Relaxed structures: MnGaGe

Films of MnGaGe with (001) faces were cut to different thicknesses. Each has the bulk's composition, and bare surfaces. Indices refer to the conventional cell of the ordered crystal (I4/mmm). The in-plane lattice was held at the bulk's, and all atoms relaxed.

MnGaGe (I4/mmm), spin-polarized, relaxed in PBEsol:
{"group": "I4/mmm", "cell": {"a": 3.882, "c": 11.477}, "sites": [["Ga", "4e", 0, 0, 0.1447], ["Ge", "4e", 0, 0, 0.3605], ["Mn", "4c", 0, 0.5, 0]]}

The (001) surface of MnGaGe (I4/mmm), 5.7 Å film, spin-polarized, relaxed in PBEsol:
6
Lattice="3.8817 0 0 0 3.8817 0 0 0 16.3206" pbc="T T F"
Ge 0 0 6.311
Ga 1.941 1.941 6.488
Mn 1.941 0 8.16
Mn 0 1.941 8.16
Ga 1.941 1.941 9.832
Ge 0 0 10.009

The (001) surface of MnGaGe (I4/mmm), 5.7 Å film, spin-polarized, relaxed in r2SCAN (doubtful):
6
Lattice="4.0086 0 0 0 4.0086 0 0 0 16.3206" pbc="T T F"
Ge 0 0 6.27
Ga 2.004 2.004 6.378
Mn 2.004 0 8.16
Mn 0 2.004 8.16
Ga 2.004 2.004 9.943
Ge 0 0 10.05

The (001) surface of MnGaGe (I4/mmm), 11.5 Å film, spin-polarized, relaxed in PBEsol:
12
Lattice="3.8817 0 0 0 3.8817 0 0 0 22.0591" pbc="T T F"
Ge 0 0 6.234
Ga 1.941 1.941 6.476
Mn 1.941 0 8.145
Mn 0 1.941 8.145
Ge 0 0 9.74
Ga 1.941 1.941 9.83
Ga 0 0 12.229
Ge 1.941 1.941 12.319
Mn 1.941 0 13.914
Mn 0 1.941 13.914
Ga 0 0 15.584
Ge 1.941 1.941 15.825

The (001) surface of MnGaGe (I4/mmm), 17.2 Å film, spin-polarized, relaxed in PBEsol:
18
Lattice="3.8817 0 0 0 3.8817 0 0 0 27.7975" pbc="T T F"
Ge 0 0 6.23
Ga 1.941 1.941 6.466
Mn 1.941 0 8.139
Mn 0 1.941 8.139
Ge 0 0 9.737
Ga 1.941 1.941 9.818
Ga 0 0 12.231
Ge 1.941 1.941 12.295
Mn 1.941 0 13.899
Mn 0 1.941 13.899
Ge 1.941 1.941 15.502
Ga 0 0 15.567
Ga 1.941 1.941 17.98
Ge 0 0 18.06
Mn 1.941 0 19.659
Mn 0 1.941 19.659
Ga 1.941 1.941 21.331
Ge 0 0 21.567

The (001) surface of MnGaGe (I4/mmm), 17.2 Å film, spin-polarized, relaxed in r2SCAN (doubtful):
18
Lattice="4.0086 0 0 0 4.0086 0 0 0 27.7975" pbc="T T F"
Ge 0 0 6.11
Ga 2.004 2.004 6.155
Mn 2.004 0 7.99
Mn 0 2.004 7.99
Ge 0 0 9.684
Ga 2.004 2.004 9.736
Ga 0 0 12.17
Ge 2.004 2.004 12.226
Mn 2.004 0 13.899
Mn 0 2.004 13.899
Ga 0 0 15.628
Ge 2.004 2.004 15.571
Ge 0 0 18.114
Ga 2.004 2.004 18.062
Mn 2.004 0 19.808
Mn 0 2.004 19.808
Ga 2.004 2.004 21.642
Ge 0 0 21.688

The (001) surface of MnGaGe (I4/mmm), 23.0 Å film, spin-polarized, relaxed in PBEsol:
24
Lattice="3.8817 0 0 0 3.8817 0 0 0 33.5359" pbc="T T F"
Ge 0 0 6.231
Ga 1.941 1.941 6.473
Mn 1.941 0 8.141
Mn 0 1.941 8.141
Ge 0 0 9.738
Ga 1.941 1.941 9.821
Ga 0 0 12.232
Ge 1.941 1.941 12.296
Mn 1.941 0 13.898
Mn 0 1.941 13.898
Ge 1.941 1.941 15.5
Ga 0 0 15.558
Ge 0 0 18.036
Ga 1.941 1.941 17.978
Mn 1.941 0 19.638
Mn 0 1.941 19.638
Ge 0 0 21.239
Ga 1.941 1.941 21.304
Ga 0 0 23.715
Ge 1.941 1.941 23.798
Mn 1.941 0 25.395
Mn 0 1.941 25.395
Ga 0 0 27.063
Ge 1.941 1.941 27.305

The (001) surface of MnGaGe (I4/mmm), 23.0 Å film, spin-polarized, relaxed in r2SCAN (doubtful):
24
Lattice="4.0086 0 0 0 4.0086 0 0 0 33.5359" pbc="T T F"
Ge 0 0 6.054
Ga 2.004 2.004 6.102
Mn 2.004 0 7.928
Mn 0 2.004 7.928
Ge 0 0 9.624
Ga 2.004 2.004 9.674
Ga 0 0 12.106
Ge 2.004 2.004 12.163
Mn 2.004 0 13.842
Mn 0 2.004 13.842
Ga 0 0 15.549
Ge 2.004 2.004 15.502
Ge 0 0 18.034
Ga 2.004 2.004 17.987
Mn 2.004 0 19.694
Mn 0 2.004 19.694
Ge 0 0 21.373
Ga 2.004 2.004 21.43
Ga 0 0 23.862
Ge 2.004 2.004 23.911
Mn 2.004 0 25.608
Mn 0 2.004 25.608
Ga 0 0 27.434
Ge 2.004 2.004 27.482
